Relaxed structures: KCdSb

Biaxial strain was applied to KCdSb in the (001) plane. Positive strain is tensile. Indices refer to the conventional cell of the ordered crystal (P4/nmm). The atoms and the rest of the lattice relaxed, so that the only stress is the imposed one.

KCdSb (P4/nmm), relaxed in PBEsol (VASP):
{"group": "P4/nmm", "origin": 2, "cell": {"a": 4.788, "c": 8.159}, "sites": [["Cd", "2a", 0.25, 0.75, 0], ["K", "2c", 0.25, 0.25, 0.3392], ["Sb", "2c", 0.25, 0.25, 0.7888]]}

KCdSb (P4/nmm), relaxed in WC (GPAW):
{"group": "P4/nmm", "origin": 2, "cell": {"a": 4.783, "c": 8.173}, "sites": [["Cd", "2a", 0.25, 0.75, 0], ["K", "2c", 0.25, 0.25, 0.3392], ["Sb", "2c", 0.25, 0.25, 0.79]]}

KCdSb (P4/nmm), +1% biaxial strain in the (001) plane, relaxed in PBEsol (VASP):
{"group": "P4/nmm", "origin": 2, "cell": {"a": 4.836, "c": 8.095}, "sites": [["Cd", "2a", 0.25, 0.75, 0], ["K", "2c", 0.25, 0.25, 0.3378], ["Sb", "2c", 0.25, 0.25, 0.7896]]}

KCdSb (P4/nmm), +1% biaxial strain in the (001) plane, relaxed in WC (SIESTA):
{"group": "P4/nmm", "origin": 2, "cell": {"a": 4.839, "c": 8.1}, "sites": [["Cd", "2a", 0.25, 0.75, 0], ["K", "2c", 0.25, 0.25, 0.336], ["Sb", "2c", 0.25, 0.25, 0.7872]]}

KCdSb (P4/nmm), +2% biaxial strain in the (001) plane, relaxed in PBEsol (VASP):
{"group": "P4/nmm", "origin": 2, "cell": {"a": 4.883, "c": 8.032}, "sites": [["Cd", "2a", 0.25, 0.75, 0], ["K", "2c", 0.25, 0.25, 0.3365], ["Sb", "2c", 0.25, 0.25, 0.7906]]}

KCdSb (P4/nmm), +2% biaxial strain in the (001) plane, relaxed in WC (SIESTA):
{"group": "P4/nmm", "origin": 2, "cell": {"a": 4.887, "c": 8.037}, "sites": [["Cd", "2a", 0.25, 0.75, 0], ["K", "2c", 0.25, 0.25, 0.3348], ["Sb", "2c", 0.25, 0.25, 0.7881]]}

KCdSb (P4/nmm), +3% biaxial strain in the (001) plane, relaxed in PBEsol (VASP):
{"group": "P4/nmm", "origin": 2, "cell": {"a": 4.931, "c": 7.968}, "sites": [["Cd", "2a", 0.25, 0.75, 0], ["K", "2c", 0.25, 0.25, 0.3352], ["Sb", "2c", 0.25, 0.25, 0.7918]]}

KCdSb (P4/nmm), +3% biaxial strain in the (001) plane, relaxed in WC (GPAW):
{"group": "P4/nmm", "origin": 2, "cell": {"a": 4.926, "c": 7.981}, "sites": [["Cd", "2a", 0.25, 0.75, 0], ["K", "2c", 0.25, 0.25, 0.3355], ["Sb", "2c", 0.25, 0.25, 0.7929]]}

KCdSb (P4/nmm), +3% biaxial strain in the (001) plane, relaxed in r2SCAN (VASP):
{"group": "P4/nmm", "origin": 2, "cell": {"a": 4.973, "c": 8.063}, "sites": [["Cd", "2a", 0.25, 0.75, 0], ["K", "2c", 0.25, 0.25, 0.3363], ["Sb", "2c", 0.25, 0.25, 0.7923]]}

KCdSb (P4/nmm), +3% biaxial strain in the (001) plane, other dimensions held, relaxed in PBEsol (VASP):
{"group": "P4/nmm", "origin": 2, "cell": {"a": 4.931, "c": 8.159}, "sites": [["Cd", "2a", 0.25, 0.75, 0], ["K", "2c", 0.25, 0.25, 0.3341], ["Sb", "2c", 0.25, 0.25, 0.7947]]}

KCdSb (P4/nmm), +3% biaxial strain in the (001) plane, other dimensions held, relaxed in WC (SIESTA):
{"group": "P4/nmm", "origin": 2, "cell": {"a": 4.935, "c": 8.164}, "sites": [["Cd", "2a", 0.25, 0.75, 0], ["K", "2c", 0.25, 0.25, 0.3324], ["Sb", "2c", 0.25, 0.25, 0.7923]]}
